Relaxed structures: RuIrCo

A uniaxial stress strained RuIrCo along [001]. Positive strain is tensile. Indices refer to the conventional cell of the ordered crystal (Imm2). The atoms and the rest of the lattice relaxed, so that the only stress is the imposed one.

RuIrCo (Imm2), -0.8% uniaxial strain along [001], spin-polarized, relaxed in PBE (GPAW):
{"group": "Imm2", "cell": {"a": 2.677, "b": 3.709, "c": 7.83}, "sites": [["Co", "2a", 0, 0, 0.3341], ["Ir", "2a", 0, 0, 0.6678], ["Ru", "2a", 0, 0, 0.9981]]}

RuIrCo (Imm2), -1.6% uniaxial strain along [001], spin-polarized, relaxed in PBE (GPAW):
{"group": "Imm2", "cell": {"a": 2.678, "b": 3.722, "c": 7.767}, "sites": [["Co", "2a", 0, 0, 0.334], ["Ir", "2a", 0, 0, 0.6676], ["Ru", "2a", 0, 0, 0.9985]]}

RuIrCo (Imm2), -2.4% uniaxial strain along [001], spin-polarized, relaxed in PBE (GPAW):
{"group": "Imm2", "cell": {"a": 2.679, "b": 3.736, "c": 7.704}, "sites": [["Co", "2a", 0, 0, 0.3338], ["Ir", "2a", 0, 0, 0.6673], ["Ru", "2a", 0, 0, 0.9989]]}

RuIrCo (Imm2), -2.4% uniaxial strain along [001], other dimensions held, spin-polarized, relaxed in PBE (GPAW):
{"group": "Imm2", "cell": {"a": 2.676, "b": 3.696, "c": 7.704}, "sites": [["Co", "2a", 0, 0, 0.334], ["Ir", "2a", 0, 0, 0.6676], ["Ru", "2a", 0, 0, 0.9985]]}
